Relaxed structures: MgFeNi2C

In MgFeNi2C, every Fe atom was replaced by Mn, Co, Cu or Mo. Each began in the structure of MgFeNi2C, and the atoms and the lattice relaxed within its symmetry.

MgFeNi2C (P4/mmm), spin-polarized, relaxed in LDA (VASP):
{"group": "P4/mmm", "cell": {"a": 3.745, "c": 3.681}, "sites": [["C", "1d", 0.5, 0.5, 0.5], ["Fe", "1c", 0.5, 0.5, 0], ["Mg", "1a", 0, 0, 0], ["Ni", "2e", 0, 0.5, 0.5]]}

MgMnNi2C (P4/mmm), spin-polarized, not the ground state, relaxed in LDA (VASP):
{"group": "P4/mmm", "cell": {"a": 3.774, "c": 3.712}, "sites": [["C", "1d", 0.5, 0.5, 0.5], ["Mg", "1a", 0, 0, 0], ["Mn", "1c", 0.5, 0.5, 0], ["Ni", "2e", 0, 0.5, 0.5]]}

MgMnNi2C (P4/mmm), spin-polarized, not the ground state, relaxed in r2SCAN (our DFT code) (doubtful):
{"group": "P4/mmm", "cell": {"a": 3.845, "c": 3.926}, "sites": [["C", "1d", 0.5, 0.5, 0.5], ["Mg", "1a", 0, 0, 0], ["Mn", "1c", 0.5, 0.5, 0], ["Ni", "2e", 0, 0.5, 0.5]]}

MgCoNi2C (P4/mmm), relaxed in LDA (VASP):
{"group": "P4/mmm", "cell": {"a": 3.757, "c": 3.654}, "sites": [["C", "1d", 0.5, 0.5, 0.5], ["Co", "1c", 0.5, 0.5, 0], ["Mg", "1a", 0, 0, 0], ["Ni", "2e", 0, 0.5, 0.5]]}

MgCuNi2C (P4/mmm), relaxed in LDA (VASP):
{"group": "P4/mmm", "cell": {"a": 3.745, "c": 3.835}, "sites": [["C", "1d", 0.5, 0.5, 0.5], ["Cu", "1c", 0.5, 0.5, 0], ["Mg", "1a", 0, 0, 0], ["Ni", "2e", 0, 0.5, 0.5]]}

MgCuNi2C (P4/mmm), relaxed in r2SCAN (our DFT code):
{"group": "P4/mmm", "cell": {"a": 3.785, "c": 3.9}, "sites": [["C", "1d", 0.5, 0.5, 0.5], ["Cu", "1c", 0.5, 0.5, 0], ["Mg", "1a", 0, 0, 0], ["Ni", "2e", 0, 0.5, 0.5]]}

MgMoNi2C (P4/mmm), spin-polarized, relaxed in LDA (VASP):
{"group": "P4/mmm", "cell": {"a": 3.809, "c": 4.056}, "sites": [["C", "1d", 0.5, 0.5, 0.5], ["Mg", "1a", 0, 0, 0], ["Mo", "1c", 0.5, 0.5, 0], ["Ni", "2e", 0, 0.5, 0.5]]}

MgMoNi2C (P4/mmm), spin-polarized, relaxed in r2SCAN (our DFT code):
{"group": "P4/mmm", "cell": {"a": 3.859, "c": 4.102}, "sites": [["C", "1d", 0.5, 0.5, 0.5], ["Mg", "1a", 0, 0, 0], ["Mo", "1c", 0.5, 0.5, 0], ["Ni", "2e", 0, 0.5, 0.5]]}

MgMoNi2C (P4/mmm), held on the lattice of MgFeNi2C, spin-polarized, relaxed in PBEsol (our DFT code):
{"group": "P4/mmm", "cell": {"a": 3.783, "c": 3.703}, "sites": [["C", "1d", 0.5, 0.5, 0.5], ["Mg", "1a", 0, 0, 0], ["Mo", "1c", 0.5, 0.5, 0], ["Ni", "2e", 0, 0.5, 0.5]]}

MgMoNi2C (P4/mmm), held on the lattice of MgFeNi2C, spin-polarized, relaxed in LDA (VASP):
{"group": "P4/mmm", "cell": {"a": 3.744, "c": 3.682}, "sites": [["C", "1d", 0.5, 0.5, 0.5], ["Mg", "1a", 0, 0, 0], ["Mo", "1c", 0.5, 0.5, 0], ["Ni", "2e", 0, 0.5, 0.5]]}

MgMoNi2C (P4/mmm), held on the lattice of MgFeNi2C, spin-polarized, relaxed in r2SCAN (our DFT code):
{"group": "P4/mmm", "cell": {"a": 3.824, "c": 3.824}, "sites": [["C", "1d", 0.5, 0.5, 0.5], ["Mg", "1a", 0, 0, 0], ["Mo", "1c", 0.5, 0.5, 0], ["Ni", "2e", 0, 0.5, 0.5]]}
